Relaxed structures: CdZn3Se4

In CdZn3Se4, every Cd atom was replaced by Mg, Sn or Hg. Each began in the structure of CdZn3Se4, and the atoms and the lattice relaxed within its symmetry.

CdZn3Se4 (R3m), relaxed in CAM-B3LYP:
{"group": "R3m", "cell": {"a": 4.101, "c": 40.479}, "sites": [["Cd", "3a", 0, 0, 0.499], ["Se", "3a", 0, 0, 0.1921], ["Se", "3a", 0, 0, 0.4336], ["Se", "3a", 0, 0, 0.6863], ["Se", "3a", 0, 0, 0.939], ["Zn", "3a", 0, 0, 0.2529], ["Zn", "3a", 0, 0, 0.7472], ["Zn", "3a", 0, 0, 0]]}

MgZn3Se4 (R3m), relaxed in CAM-B3LYP:
{"group": "R3m", "cell": {"a": 4.069, "c": 40.001}, "sites": [["Mg", "3a", 0, 0, 0.5], ["Se", "3a", 0, 0, 0.1897], ["Se", "3a", 0, 0, 0.4356], ["Se", "3a", 0, 0, 0.6867], ["Se", "3a", 0, 0, 0.9382], ["Zn", "3a", 0, 0, 0.2514], ["Zn", "3a", 0, 0, 0.7484], ["Zn", "3a", 0, 0, 0]]}

SnZn3Se4 (R3m), unstable to distortion according to a learned potential, relaxed in PBEsol:
{"group": "R3m", "cell": {"a": 4.004, "c": 43.507}, "sites": [["Se", "3a", 0, 0, 0.0578], ["Se", "3a", 0, 0, 0.3166], ["Se", "3a", 0, 0, 0.5746], ["Se", "3a", 0, 0, 0.7988], ["Sn", "3a", 0, 0, 0.5015], ["Zn", "3a", 0, 0, 0.0003], ["Zn", "3a", 0, 0, 0.2592], ["Zn", "3a", 0, 0, 0.7412]]}

SnZn3Se4 (R3m), unstable to distortion according to a learned potential, relaxed in r2SCAN:
{"group": "R3m", "cell": {"a": 4.028, "c": 43.988}, "sites": [["Se", "3a", 0, 0, 0.2014], ["Se", "3a", 0, 0, 0.4246], ["Se", "3a", 0, 0, 0.683], ["Se", "3a", 0, 0, 0.9421], ["Sn", "3a", 0, 0, 0.4993], ["Zn", "3a", 0, 0, 0.2592], ["Zn", "3a", 0, 0, 0.7405], ["Zn", "3a", 0, 0, 0.9998]]}

SnZn3Se4 (R3m), unstable to distortion according to a learned potential, relaxed in CAM-B3LYP:
{"group": "R3m", "cell": {"a": 4.054, "c": 44.605}, "sites": [["Se", "3a", 0, 0, 0.0582], ["Se", "3a", 0, 0, 0.3175], ["Se", "3a", 0, 0, 0.576], ["Se", "3a", 0, 0, 0.7988], ["Sn", "3a", 0, 0, 0.4996], ["Zn", "3a", 0, 0, 0.2595], ["Zn", "3a", 0, 0, 0.7404], ["Zn", "3a", 0, 0, 0]]}

HgZn3Se4 (R3m), relaxed in HSE06:
{"group": "R3m", "cell": {"a": 4.107, "c": 40.499}, "sites": [["Hg", "3a", 0, 0, 0.4983], ["Se", "3a", 0, 0, 0.1925], ["Se", "3a", 0, 0, 0.4332], ["Se", "3a", 0, 0, 0.6863], ["Se", "3a", 0, 0, 0.9392], ["Zn", "3a", 0, 0, 0.0001], ["Zn", "3a", 0, 0, 0.2532], ["Zn", "3a", 0, 0, 0.7472]]}

HgZn3Se4 (R3m), relaxed in CAM-B3LYP:
{"group": "R3m", "cell": {"a": 4.109, "c": 40.554}, "sites": [["Hg", "3a", 0, 0, 0.5017], ["Se", "3a", 0, 0, 0.0608], ["Se", "3a", 0, 0, 0.3137], ["Se", "3a", 0, 0, 0.5668], ["Se", "3a", 0, 0, 0.8074], ["Zn", "3a", 0, 0, 0.2529], ["Zn", "3a", 0, 0, 0.7468], ["Zn", "3a", 0, 0, 0]]}

MgZn3Se4 (R3m), held on the lattice of CdZn3Se4, relaxed in HSE06:
{"group": "R3m", "cell": {"a": 4.1, "c": 40.459}, "sites": [["Mg", "3a", 0, 0, 0.5], ["Se", "3a", 0, 0, 0.19], ["Se", "3a", 0, 0, 0.4354], ["Se", "3a", 0, 0, 0.6867], ["Se", "3a", 0, 0, 0.9383], ["Zn", "3a", 0, 0, 0.2515], ["Zn", "3a", 0, 0, 0.7482], ["Zn", "3a", 0, 0, 0.9999]]}

MgZn3Se4 (R3m), held on the lattice of CdZn3Se4, relaxed in PBEsol:
{"group": "R3m", "cell": {"a": 4.052, "c": 40.027}, "sites": [["Mg", "3a", 0, 0, 0.4998], ["Se", "3a", 0, 0, 0.1907], ["Se", "3a", 0, 0, 0.4348], ["Se", "3a", 0, 0, 0.6865], ["Se", "3a", 0, 0, 0.9386], ["Zn", "3a", 0, 0, 0.252], ["Zn", "3a", 0, 0, 0.7478], ["Zn", "3a", 0, 0, 0.9999]]}

MgZn3Se4 (R3m), held on the lattice of CdZn3Se4, relaxed in r2SCAN:
{"group": "R3m", "cell": {"a": 4.076, "c": 40.31}, "sites": [["Mg", "3a", 0, 0, 0.4999], ["Se", "3a", 0, 0, 0.1903], ["Se", "3a", 0, 0, 0.4352], ["Se", "3a", 0, 0, 0.6866], ["Se", "3a", 0, 0, 0.9385], ["Zn", "3a", 0, 0, 0.2517], ["Zn", "3a", 0, 0, 0.748], ["Zn", "3a", 0, 0, 0.9999]]}

MgZn3Se4 (R3m), held on the lattice of CdZn3Se4, relaxed in CAM-B3LYP:
{"group": "R3m", "cell": {"a": 4.101, "c": 40.479}, "sites": [["Mg", "3a", 0, 0, 0.4999], ["Se", "3a", 0, 0, 0.0617], ["Se", "3a", 0, 0, 0.3132], ["Se", "3a", 0, 0, 0.5644], ["Se", "3a", 0, 0, 0.8103], ["Zn", "3a", 0, 0, 0.0001], ["Zn", "3a", 0, 0, 0.2517], ["Zn", "3a", 0, 0, 0.7486]]}
